MgZnGa4O8 (R3m)

The starting structure is that of MgGa2O4 (R3m), with 1/2 of the Mg replaced by Zn in one ordered arrangement.

How was it computed?
The geometry is from r2SCAN (our DFT code, 500 eV cutoff) under symmetry constraints. Single-point runs followed with the hybrid HSE06 (our DFT code).

Computing times, on virtual CPUs of a shared AMD EPYC server
Method | k-points | One run
r2SCAN (our DFT code) | 5×5×5 | 56 s on 1 CPU
SCAN+rVV10 (VASP) | 5×5×5 | not given
r2SCAN+D3(BJ)-ATM (our DFT code) | 5×5×5 | 34 s on 1 CPU
DD-r2SCANH (VASP) | 3×3×3 | not given
HSE06 (our DFT code) | 3×3×3 | 49 s on 1 CPU
HSE06+BSE (VASP) | 5×5×5 | not given
One run is the wall time to compute the 14-atom cell from scratch, at fixed geometry with those k-points, plus any analysis of its bands, orbitals and charges, which differs between methods. One run of DD-r2SCANH (VASP) leaves out the run for its permittivity. The time of a method with +BSE in its name includes its semilocal bands and screening, but not the run whose gap it borrows.

For the thermal conductivity, force constants were fitted to randomly displaced supercells, with k-meshes of their own, for the phonons' Boltzmann equation with three-phonon, four-phonon and isotope scattering. The crystal is perfect, ordered and at its 0 K volume, and conduction and scattering by electrons are left out. With r2SCAN or PBEsol, half of about 90 measured crystals came within a fifth and nine in ten within a factor of 2, not counting the softest and most anharmonic, for which no value is given. A random alloy can conduct several times less than an ordered one, and tens of times less if its masses differ widely. A learned potential lacks long-range dipole forces, and is typically 10 to 25% from DFT.

Where are the atoms?
The crystal is trigonal, R3m (No. 160, hexagonal axes), with a = 5.878 Å, c = 14.339 Å. Its sites are O 9b (0.1797, 0.3593, 0.0758), 3a (0, 0, 0.2584), 3a (0, 0, 0.7451), 9b (0.0173, 0.5087, 0.2556); Mg 3a (0, 0, 0.4989); Zn 3a (0, 0, 0.1207); Ga 9b (0.0065, 0.5033, 0.0010), 3a (0, 0, 0.8799).

What is known of its stability?
At 0 K, r2SCAN finds no imaginary vibration at the zone centre.

What does the calculation predict?
Property | Method and value
Band gap (eV) | r2SCAN gives 2.83, HSE06 gives 4.01
Formation energy (eV/atom) | r2SCAN gives −2.181
Volume per atom (Å³) | r2SCAN gives 10.22
Mean lattice thermal conductivity at 300 K (W/(m K)) | r2SCAN gives 19.9

In r2SCAN the gap is nearly direct; the valence edge is mainly O p; the conduction edge is mainly Ga s and O s. The hybrid DD-r2SCANH in the program VASP disagrees on the band gap, giving 5.31 eV. Excitons were added by the Bethe-Salpeter equation (HSE06+BSE, in VASP), on r2SCAN bands moved rigidly to the gap of HSE06. The equation's k-mesh and limited bands can put its refractive index 5% off, or 10% near the absorption edge. HSE06's gap is often 1 to 3 eV too narrow in a wide-gap crystal, and about 1 eV in a thin film, which puts the excitons too low by as much, and an index up to 15% too high. In HSE06+BSE, the mean refractive index at 589 nm is 1.97.

What has been measured?
A sample of this composition has been made, with a cell that fits Fd-3m (Luchechko et al., 2017).